Relaxed structures: Sn2S3Te

In Sn2S3Te, one Te atom in 4 (site 1 of 2) was replaced by Cl, As or Se. All runs used one cell of 24 atoms, in which the atoms and the lattice relaxed.

Sn2S3Te (P1), relaxed in r2SCAN+D3(BJ):
24
Lattice="-0.0005 7.5082 -0.0006 1.6158 3.7545 -6.3312 -12.9488 -1.8764 -0.001" pbc="T T T"
S -11.186 1.878 -6.277
S -11.187 5.632 -6.278
Te -1.703 3.755 -4.998
Te -1.703 7.509 -4.998
Te -5.533 5.631 -4.825
Te -5.533 9.385 -4.826
S -8.707 3.755 -4.485
S -8.707 7.51 -4.485
Sn -10.364 1.878 -3.798
Sn -10.364 5.632 -3.799
Sn -3.966 3.754 -3.248
Sn -3.966 7.508 -3.248
S -12.014 0.001 -3.077
S -12.015 3.755 -3.078
S -2.884 1.877 -1.846
S -2.884 5.631 -1.847
S -5.963 3.754 -1.644
S -5.963 7.508 -1.644
S -9.487 1.878 -1.346
S -9.487 5.632 -1.346
Sn -11.14 0.001 -0.628
Sn -11.14 3.755 -0.628
Sn -4.881 1.877 -0.241
Sn -4.881 5.631 -0.241

Sn2S3Te (P1), relaxed in rVV10:
24
Lattice="-0.0025 7.6435 -0.0013 1.6398 3.8223 -6.4962 -12.7137 -1.9068 0.1102" pbc="T T T"
S -10.987 1.914 -6.33
S -10.989 5.736 -6.33
Te -1.547 3.825 -5.12
Te -1.549 7.646 -5.12
Te -5.489 5.733 -4.921
Te -5.49 9.555 -4.922
S -8.445 3.826 -4.484
S -8.446 7.648 -4.484
Sn -10.142 1.915 -3.779
Sn -10.143 5.737 -3.779
Sn -3.828 3.824 -3.291
Sn -3.829 7.645 -3.291
S -11.839 0.003 -3.029
S -11.84 3.825 -3.03
S -2.754 1.913 -1.842
S -2.755 5.735 -1.842
S -5.913 3.823 -1.695
S -5.914 7.645 -1.696
S -9.228 1.915 -1.27
S -9.229 5.737 -1.271
Sn -10.924 0.004 -0.529
Sn -10.925 3.826 -0.53
Sn -4.836 1.913 -0.243
Sn -4.837 5.734 -0.243

Sn2S3Te (P1), relaxed in HSE06+D3(BJ):
24
Lattice="0.0046 7.4543 0.0025 1.5986 3.7261 -6.2462 -12.4096 -1.8717 0.0957" pbc="T T T"
S -10.709 5.582 -6.127
S -10.707 9.309 -6.126
Te -1.544 3.723 -4.898
Te -1.542 7.45 -4.897
Te -5.317 1.863 -4.7
Te -5.315 5.591 -4.699
S -8.264 3.718 -4.339
S -8.262 7.445 -4.338
Sn -9.908 1.855 -3.674
Sn -9.906 5.582 -3.673
Sn -3.768 3.725 -3.161
Sn -3.766 7.452 -3.159
S -11.543 -0.008 -2.956
S -11.54 3.719 -2.955
S -2.696 1.86 -1.77
S -2.694 5.588 -1.769
S -5.758 3.726 -1.579
S -5.756 7.453 -1.577
S -9.017 1.854 -1.257
S -9.015 5.582 -1.256
Sn -10.655 -0.009 -0.542
Sn -10.653 3.719 -0.541
Sn -4.686 1.861 -0.188
Sn -4.683 5.588 -0.187

Cl substituting for Te (site 1 of 2) in Sn2S3Te (P1), 1 in 4, relaxed in r2SCAN+D3(BJ):
24
Lattice="-0.0006 7.52 -0.0003 1.6399 3.7601 -6.3068 -12.8014 -1.8793 0.0803" pbc="T T T"
S -11.03 5.641 -6.223
S -11.042 9.399 -6.218
Cl -1.848 3.761 -4.982
Te -1.566 7.522 -4.921
Te -5.413 1.883 -4.754
Te -5.414 5.639 -4.755
S -8.562 3.76 -4.424
S -8.554 7.52 -4.421
Sn -10.226 1.881 -3.75
Sn -10.223 5.639 -3.747
Sn -3.871 7.521 -3.17
Sn -3.982 3.762 -3.144
S -11.878 0.004 -3.042
S -11.88 3.755 -3.041
S -2.78 1.912 -1.788
S -2.78 5.61 -1.788
S -5.958 3.761 -1.554
S -5.826 0.001 -1.47
S -9.355 1.878 -1.297
S -9.358 5.642 -1.296
Sn -11.016 -0.002 -0.589
Sn -11.013 3.761 -0.589
Sn -4.796 1.946 -0.182
Sn -4.797 5.577 -0.182

Cl substituting for Te (site 1 of 2) in Sn2S3Te (P1), 1 in 4, relaxed in rVV10:
24
Lattice="-0.0007 7.6856 -0.0005 1.6773 3.8431 -6.462 -12.5522 -1.9204 0.2231" pbc="T T T"
Cl -1.692 3.843 -5.045
Te -1.406 7.687 -4.996
Te -5.345 1.92 -4.817
Te -5.347 5.766 -4.82
S -8.281 3.839 -4.405
S -8.267 7.691 -4.402
Sn -9.998 1.925 -3.721
Sn -9.967 5.763 -3.707
Sn -3.862 3.844 -3.169
Sn -3.743 7.685 -3.185
S -11.676 -0.001 -2.984
S -11.681 3.846 -2.982
S -2.644 1.951 -1.777
S -2.645 5.736 -1.776
S -5.892 3.843 -1.553
S -5.761 -0.001 -1.468
S -9.088 1.918 -1.212
S -9.085 5.77 -1.203
Sn -10.788 -0.002 -0.478
Sn -10.784 3.847 -0.479
Sn -4.72 1.988 -0.145
Sn -4.721 5.697 -0.145
S -12.474 1.924 0.211
S -12.492 5.764 0.208

Cl substituting for Te (site 1 of 2) in Sn2S3Te (P1), 1 in 4, relaxed in HSE06+D3(BJ):
24
Lattice="0.0004 7.4313 -0.0005 1.6233 3.7161 -6.2357 -12.3401 -1.8587 0.165" pbc="T T T"
Cl -1.706 3.715 -4.892
Te -1.442 7.432 -4.844
Te -5.243 1.862 -4.659
Te -5.242 5.567 -4.661
S -8.18 3.716 -4.294
S -8.168 7.431 -4.289
Sn -9.833 1.859 -3.636
Sn -9.828 5.573 -3.632
Sn -3.795 3.715 -3.073
Sn -3.706 7.429 -3.098
S -11.469 0.005 -2.929
S -11.471 3.711 -2.929
S -2.623 1.881 -1.719
S -2.624 5.549 -1.718
S -5.793 3.715 -1.522
S -5.669 -0.001 -1.43
S -8.948 1.854 -1.213
S -8.953 5.578 -1.212
Sn -10.598 -0.002 -0.507
Sn -10.593 3.717 -0.508
Sn -4.648 1.923 -0.153
Sn -4.649 5.507 -0.152
S -12.239 1.858 0.148
S -12.255 5.573 0.153

As substituting for Te (site 1 of 2) in Sn2S3Te (P1), 1 in 4, relaxed in r2SCAN+D3(BJ):
24
Lattice="0.0006 7.359 0.0003 1.5999 3.6794 -6.3389 -12.9753 -1.8404 -0.0388" pbc="T T T"
S -11.292 1.841 -6.302
S -11.288 5.52 -6.308
As -1.871 3.679 -5.088
Te -1.657 7.357 -4.988
Te -5.561 5.53 -4.88
Te -5.561 9.186 -4.88
S -8.784 3.682 -4.515
S -8.786 7.357 -4.512
Sn -10.451 1.84 -3.827
Sn -10.455 5.52 -3.825
Sn -3.78 3.678 -3.251
Sn -3.902 7.357 -3.259
S -12.113 0.007 -3.102
S -12.109 3.674 -3.104
S -2.796 1.8 -1.833
S -2.795 5.556 -1.833
S -5.956 7.357 -1.75
S -5.82 3.678 -1.691
S -9.555 1.84 -1.367
S -9.556 5.519 -1.371
Sn -11.218 -0.001 -0.651
Sn -11.217 3.682 -0.65
Sn -4.85 1.775 -0.244
Sn -4.848 5.58 -0.244

As substituting for Te (site 1 of 2) in Sn2S3Te (P1), 1 in 4, relaxed in rVV10:
24
Lattice="-0.0003 7.4915 -0.0004 1.6277 3.746 -6.5037 -12.7541 -1.8719 0.0738" pbc="T T T"
S -11.102 5.62 -6.358
S -11.111 1.874 -6.344
As -1.714 3.746 -5.218
Te -1.5 7.492 -5.112
Te -5.519 5.626 -4.98
Te -5.521 9.357 -4.982
S -8.536 3.748 -4.511
S -8.54 7.492 -4.512
Sn -10.246 1.873 -3.806
Sn -10.243 5.621 -3.802
Sn -3.614 3.747 -3.268
Sn -3.768 7.491 -3.307
S -11.953 0.01 -3.054
S -11.948 3.738 -3.057
S -2.663 1.829 -1.822
S -5.761 3.747 -1.758
S -2.66 5.663 -1.821
S -5.906 7.49 -1.802
S -9.31 1.876 -1.292
S -9.315 5.618 -1.295
Sn -11.019 0 -0.55
Sn -11.019 3.748 -0.549
Sn -4.815 1.809 -0.245
Sn -4.815 5.683 -0.244

As substituting for Te (site 1 of 2) in Sn2S3Te (P1), 1 in 4, relaxed in HSE06+D3(BJ):
24
Lattice="0.0003 7.2673 0.0001 1.5873 3.6337 -6.2694 -12.4627 -1.817 0.0654" pbc="T T T"
S -10.836 1.818 -6.152
S -10.831 5.449 -6.16
As -1.703 3.634 -5.01
Te -1.515 7.267 -4.91
Te -5.358 5.461 -4.771
Te -5.359 9.074 -4.771
S -8.355 3.636 -4.367
S -8.359 7.265 -4.367
Sn -10.014 1.816 -3.698
Sn -10.018 5.451 -3.696
Sn -3.573 3.634 -3.168
Sn -3.705 7.267 -3.174
S -11.663 0.008 -2.972
S -11.66 3.625 -2.975
S -2.618 1.779 -1.749
S -5.632 3.634 -1.657
S -2.617 5.488 -1.748
S -5.776 7.267 -1.712
S -9.102 1.818 -1.269
S -9.105 5.449 -1.275
Sn -10.753 -0.002 -0.553
Sn -10.754 3.635 -0.552
Sn -4.689 1.754 -0.206
Sn -4.689 5.513 -0.205

Se substituting for Te (site 1 of 2) in Sn2S3Te (P1), 1 in 4, relaxed in r2SCAN+D3(BJ):
24
Lattice="0.0001 7.5017 0.0005 1.6124 3.7504 -6.2903 -12.8528 -1.8757 0.0144" pbc="T T T"
S -11.133 5.624 -6.253
S -11.14 1.873 -6.248
Se -1.867 3.751 -4.981
Te -1.629 7.503 -4.923
Te -5.464 1.879 -4.769
Te -5.463 5.625 -4.768
S -8.649 3.75 -4.463
S -8.649 7.499 -4.462
Sn -10.309 1.874 -3.787
Sn -10.31 5.624 -3.785
Sn -3.902 3.752 -3.214
Sn -3.911 7.503 -3.201
S -11.961 0.003 -3.077
S -11.961 3.744 -3.076
S -2.797 1.877 -1.826
S -2.797 5.628 -1.825
S -5.869 3.752 -1.577
S -5.872 7.503 -1.571
S -9.426 1.873 -1.343
S -9.428 5.625 -1.344
Sn -11.084 -0.003 -0.636
Sn -11.084 3.751 -0.636
Sn -4.771 1.868 -0.177
Sn -4.771 5.636 -0.177

Se substituting for Te (site 1 of 2) in Sn2S3Te (P1), 1 in 4, relaxed in rVV10:
24
Lattice="-0.001 7.6152 -0.0003 1.6472 3.8077 -6.4616 -12.6364 -1.9021 0.1427" pbc="T T T"
S -10.954 1.904 -6.289
S -10.943 5.712 -6.293
Se -1.717 3.81 -5.101
Te -1.48 7.616 -5.051
Te -5.425 5.708 -4.88
Te -5.425 9.525 -4.879
S -8.399 3.806 -4.447
S -8.4 7.619 -4.446
Sn -10.113 1.905 -3.758
Sn -10.096 5.712 -3.75
Sn -3.75 3.81 -3.245
Sn -3.763 7.616 -3.231
S -11.801 0.003 -3.016
S -11.802 3.806 -3.017
S -2.659 1.905 -1.816
S -2.658 5.713 -1.816
S -5.816 3.809 -1.633
S -5.818 7.616 -1.621
S -9.188 1.905 -1.255
S -9.186 5.713 -1.251
Sn -10.888 -0.002 -0.519
Sn -10.888 3.811 -0.52
Sn -4.723 1.898 -0.168
Sn -4.723 5.72 -0.168

Se substituting for Te (site 1 of 2) in Sn2S3Te (P1), 1 in 4, relaxed in HSE06+D3(BJ):
24
Lattice="0.0001 7.4385 -0.0003 1.5936 3.7195 -6.2149 -12.329 -1.8599 0.1104" pbc="T T T"
S -10.665 5.58 -6.101
S -10.674 9.298 -6.094
Se -1.703 3.719 -4.896
Te -1.487 7.438 -4.837
Te -5.258 1.862 -4.666
Te -5.257 5.575 -4.667
S -8.216 3.721 -4.313
S -8.215 7.438 -4.314
Sn -9.863 1.86 -3.656
Sn -9.863 5.579 -3.654
Sn -3.715 3.719 -3.148
Sn -3.737 7.438 -3.136
S -11.496 0.007 -2.946
S -11.496 3.714 -2.945
S -2.627 1.856 -1.765
S -2.626 5.581 -1.765
S -5.679 3.719 -1.531
S -5.688 7.438 -1.524
S -8.968 1.86 -1.246
S -8.971 5.579 -1.247
Sn -10.609 -0.001 -0.539
Sn -10.609 3.721 -0.54
Sn -4.591 1.85 -0.144
Sn -4.591 5.587 -0.144
